Relaxed structures: AgNCO

In AgNCO, a fraction x of the Ag atoms was replaced by Cu. Every composition used one cell of 8 atoms with 2 of these sites, and the atoms and the lattice relaxed.

AgNCO (Cmcm), relaxed in SCAN+rVV10 (VASP) (doubtful: it relaxed to a cell whose proportions differ from the given one's by over 8%):
{"group": "Cmcm", "cell": {"a": 3.579, "b": 10.919, "c": 5.802}, "sites": [["Ag", "4a", 0, 0, 0], ["C", "4c", 0, 0.1447, 0.75], ["N", "4c", 0, 0.2525, 0.75], ["O", "4c", 0, 0.3665, 0.75]]}

AgNCO (Cmcm), relaxed in LDA (CP2K):
{"group": "Cmcm", "cell": {"a": 3.789, "b": 10.642, "c": 5.622}, "sites": [["Ag", "4a", 0, 0, 0], ["C", "4c", 0, 0.1472, 0.25], ["N", "4c", 0, 0.2585, 0.25], ["O", "4c", 0, 0.3743, 0.25]]}

CuAgN2C2O2 (C2/m), unstable to distortion according to a learned potential, relaxed in rVV10 (our DFT code) (doubtful: two programs disagree under rVV10):
{"group": "C2/m", "cell": {"a": 10.452, "b": 4.118, "c": 5.489, "beta": 91.37}, "sites": [["Ag", "2c", 0, 0, 0.5], ["C", "4i", 0.1494, 0, 0.1981], ["Cu", "2a", 0, 0, 0], ["N", "4i", 0.2391, 0.5, 0.7569], ["O", "4i", 0.1213, 0.5, 0.713]]}

CuAgN2C2O2 (C2/m), unstable to distortion according to a learned potential, relaxed in r2SCAN+D3(BJ) (our DFT code) (doubtful: two programs disagree under rVV10):
{"group": "C2/m", "cell": {"a": 10.317, "b": 4.067, "c": 5.39, "beta": 91.02}, "sites": [["Ag", "2c", 0, 0, 0.5], ["C", "4i", 0.1503, 0, 0.1973], ["Cu", "2a", 0, 0, 0], ["N", "4i", 0.2378, 0.5, 0.7581], ["O", "4i", 0.12, 0.5, 0.7161]]}

CuAgN2C2O2 (C2/m), unstable to distortion according to a learned potential, relaxed in SCAN+rVV10 (VASP):
{"group": "C2/m", "cell": {"a": 10.349, "b": 3.884, "c": 5.394, "beta": 90.73}, "sites": [["Ag", "2c", 0, 0, 0.5], ["C", "4i", 0.1497, 0, 0.1981], ["Cu", "2a", 0, 0, 0], ["N", "4i", 0.2385, 0.5, 0.7596], ["O", "4i", 0.1193, 0.5, 0.722]]}

CuAgN2C2O2 (C2/m), unstable to distortion according to a learned potential, relaxed in LDA (CP2K):
{"group": "C2/m", "cell": {"a": 10.114, "b": 4.036, "c": 5.246, "beta": 90.34}, "sites": [["Ag", "2c", 0, 0, 0.5], ["C", "4i", 0.1502, 0, 0.2089], ["Cu", "2a", 0, 0, 0], ["N", "4i", 0.2334, 0.5, 0.7644], ["O", "4i", 0.112, 0.5, 0.7398]]}

CuNCO (Cmcm), unstable to distortion according to a learned potential, relaxed in SCAN+rVV10 (VASP):
{"group": "Cmcm", "cell": {"a": 3.915, "b": 9.967, "c": 4.967}, "sites": [["C", "4c", 0, 0.1483, 0.25], ["Cu", "4a", 0, 0, 0], ["N", "4c", 0, 0.2667, 0.25], ["O", "4c", 0, 0.3921, 0.25]]}

CuNCO (Cmcm), unstable to distortion according to a learned potential, relaxed in LDA (CP2K):
{"group": "Cmcm", "cell": {"a": 3.868, "b": 9.875, "c": 4.929}, "sites": [["C", "4c", 0, 0.1479, 0.25], ["Cu", "4a", 0, 0, 0], ["N", "4c", 0, 0.2681, 0.25], ["O", "4c", 0, 0.3935, 0.25]]}
